Relaxed structures: WMo2VS8

Biaxial strain was applied to WMo2VS8 in the (010) plane. Positive strain is tensile. Indices refer to the conventional cell of the ordered crystal (Imm2). On the hexagonal axes of the simpler crystal in which V and W aren't told apart, (010) is of the type {0001}. The atoms and the rest of the lattice relaxed, so that the only stress is the imposed one.

WMo2VS8 (Imm2), relaxed in rev-vdW-DF2 (VASP):
{"group": "Imm2", "cell": {"a": 3.169, "b": 24.307, "c": 5.491}, "sites": [["Mo", "4d", 0, 0.2501, 0.334], ["S", "4d", 0, 0.0623, 0.3257], ["S", "4d", 0, 0.1855, 0.667], ["S", "4d", 0, 0.3144, 0.6677], ["S", "4d", 0, 0.4371, 0.3391], ["V", "2b", 0, 0.5, 0.6704], ["W", "2a", 0, 0, 0.6625]]}

WMo2VS8 (Imm2), relaxed in LDA (SIESTA):
{"group": "Imm2", "cell": {"a": 3.128, "b": 23.483, "c": 5.422}, "sites": [["Mo", "4d", 0, 0.2501, 0.6661], ["S", "4d", 0, 0.0641, 0.674], ["S", "4d", 0, 0.1834, 0.3332], ["S", "4d", 0, 0.3164, 0.3324], ["S", "4d", 0, 0.4351, 0.6607], ["V", "2b", 0, 0.5, 0.3314], ["W", "2a", 0, 0, 0.3359]]}

WMo2VS8 (Imm2), -1.2% biaxial strain in the (010) plane, relaxed in r2SCAN+D3(BJ) (VASP):
{"group": "Imm2", "cell": {"a": 3.132, "b": 24.44, "c": 5.428}, "sites": [["Mo", "4d", 0, 0.2501, 0.3341], ["S", "4d", 0, 0.0621, 0.3253], ["S", "4d", 0, 0.1859, 0.6671], ["S", "4d", 0, 0.314, 0.6677], ["S", "4d", 0, 0.4378, 0.3393], ["V", "2b", 0, 0.5, 0.6727], ["W", "2a", 0, 0, 0.6601]]}

WMo2VS8 (Imm2), -1.2% biaxial strain in the (010) plane, relaxed in rev-vdW-DF2 (VASP):
{"group": "Imm2", "cell": {"a": 3.131, "b": 24.424, "c": 5.425}, "sites": [["Mo", "4d", 0, 0.2501, 0.3341], ["S", "4d", 0, 0.0625, 0.3252], ["S", "4d", 0, 0.1853, 0.6671], ["S", "4d", 0, 0.3146, 0.6678], ["S", "4d", 0, 0.4369, 0.3394], ["V", "2b", 0, 0.5, 0.6704], ["W", "2a", 0, 0, 0.6622]]}

WMo2VS8 (Imm2), -1.2% biaxial strain in the (010) plane, relaxed in LDA (SIESTA):
{"group": "Imm2", "cell": {"a": 3.091, "b": 23.599, "c": 5.357}, "sites": [["Mo", "4d", 0, 0.2501, 0.3336], ["S", "4d", 0, 0.0643, 0.3259], ["S", "4d", 0, 0.1832, 0.6666], ["S", "4d", 0, 0.3166, 0.6674], ["S", "4d", 0, 0.4348, 0.34], ["V", "2b", 0, 0.5, 0.6689], ["W", "2a", 0, 0, 0.6643]]}

WMo2VS8 (Imm2), -2.4% biaxial strain in the (010) plane, relaxed in r2SCAN+D3(BJ) (VASP):
{"group": "Imm2", "cell": {"a": 3.094, "b": 24.546, "c": 5.362}, "sites": [["Mo", "4d", 0, 0.2501, 0.6659], ["S", "4d", 0, 0.0623, 0.6751], ["S", "4d", 0, 0.1857, 0.3329], ["S", "4d", 0, 0.3142, 0.3323], ["S", "4d", 0, 0.4376, 0.6602], ["V", "2b", 0, 0.5, 0.327], ["W", "2a", 0, 0, 0.3401]]}

WMo2VS8 (Imm2), -2.4% biaxial strain in the (010) plane, relaxed in rev-vdW-DF2 (VASP):
{"group": "Imm2", "cell": {"a": 3.093, "b": 24.549, "c": 5.359}, "sites": [["Mo", "4d", 0, 0.2501, 0.6658], ["S", "4d", 0, 0.0627, 0.6752], ["S", "4d", 0, 0.185, 0.3328], ["S", "4d", 0, 0.3149, 0.3321], ["S", "4d", 0, 0.4367, 0.6603], ["V", "2b", 0, 0.5, 0.3297], ["W", "2a", 0, 0, 0.3379]]}

WMo2VS8 (Imm2), -2.4% biaxial strain in the (010) plane, relaxed in LDA (SIESTA):
{"group": "Imm2", "cell": {"a": 3.053, "b": 23.718, "c": 5.292}, "sites": [["Mo", "4d", 0, 0.2501, 0.6659], ["S", "4d", 0, 0.0645, 0.6748], ["S", "4d", 0, 0.1829, 0.333], ["S", "4d", 0, 0.3169, 0.3322], ["S", "4d", 0, 0.4346, 0.6602], ["V", "2b", 0, 0.5, 0.3318], ["W", "2a", 0, 0, 0.336]]}

WMo2VS8 (Imm2), -3.6% biaxial strain in the (010) plane, relaxed in r2SCAN+D3(BJ) (VASP):
{"group": "Imm2", "cell": {"a": 3.056, "b": 24.643, "c": 5.296}, "sites": [["Mo", "4d", 0, 0.2501, 0.666], ["S", "4d", 0, 0.0626, 0.6753], ["S", "4d", 0, 0.1854, 0.333], ["S", "4d", 0, 0.3145, 0.3324], ["S", "4d", 0, 0.4373, 0.6598], ["V", "2b", 0, 0.5, 0.3268], ["W", "2a", 0, 0, 0.3401]]}

WMo2VS8 (Imm2), -3.6% biaxial strain in the (010) plane, relaxed in rev-vdW-DF2 (VASP):
{"group": "Imm2", "cell": {"a": 3.055, "b": 24.659, "c": 5.293}, "sites": [["Mo", "4d", 0, 0.2501, 0.6658], ["S", "4d", 0, 0.0629, 0.6754], ["S", "4d", 0, 0.1847, 0.3329], ["S", "4d", 0, 0.3151, 0.3321], ["S", "4d", 0, 0.4363, 0.66], ["V", "2b", 0, 0.5, 0.3301], ["W", "2a", 0, 0, 0.3374]]}

WMo2VS8 (Imm2), -3.6% biaxial strain in the (010) plane, relaxed in LDA (SIESTA):
{"group": "Imm2", "cell": {"a": 3.016, "b": 23.84, "c": 5.227}, "sites": [["Mo", "4d", 0, 0.2501, 0.666], ["S", "4d", 0, 0.0647, 0.675], ["S", "4d", 0, 0.1827, 0.3331], ["S", "4d", 0, 0.3172, 0.3322], ["S", "4d", 0, 0.4342, 0.6599], ["V", "2b", 0, 0.5, 0.3321], ["W", "2a", 0, 0, 0.3356]]}

WMo2VS8 (Imm2), -3.6% biaxial strain in the (010) plane, other dimensions held, relaxed in r2SCAN+D3(BJ) (VASP):
{"group": "Imm2", "cell": {"a": 3.056, "b": 24.334, "c": 5.296}, "sites": [["Mo", "4d", 0, 0.2501, 0.666], ["S", "4d", 0, 0.0633, 0.6753], ["S", "4d", 0, 0.1846, 0.3331], ["S", "4d", 0, 0.3152, 0.3323], ["S", "4d", 0, 0.4366, 0.6597], ["V", "2b", 0, 0.5, 0.327], ["W", "2a", 0, 0, 0.3399]]}

WMo2VS8 (Imm2), -3.6% biaxial strain in the (010) plane, other dimensions held, relaxed in rev-vdW-DF2 (VASP):
{"group": "Imm2", "cell": {"a": 3.055, "b": 24.306, "c": 5.293}, "sites": [["Mo", "4d", 0, 0.2501, 0.6659], ["S", "4d", 0, 0.0637, 0.6753], ["S", "4d", 0, 0.1839, 0.3331], ["S", "4d", 0, 0.316, 0.3322], ["S", "4d", 0, 0.4355, 0.6598], ["V", "2b", 0, 0.5, 0.3301], ["W", "2a", 0, 0, 0.3372]]}

WMo2VS8 (Imm2), -3.6% biaxial strain in the (010) plane, other dimensions held, relaxed in LDA (SIESTA):
{"group": "Imm2", "cell": {"a": 3.016, "b": 23.485, "c": 5.227}, "sites": [["Mo", "4d", 0, 0.2501, 0.6664], ["S", "4d", 0, 0.0656, 0.6746], ["S", "4d", 0, 0.1817, 0.3336], ["S", "4d", 0, 0.3181, 0.3325], ["S", "4d", 0, 0.4334, 0.6594], ["V", "2b", 0, 0.5, 0.3318], ["W", "2a", 0, 0, 0.3352]]}
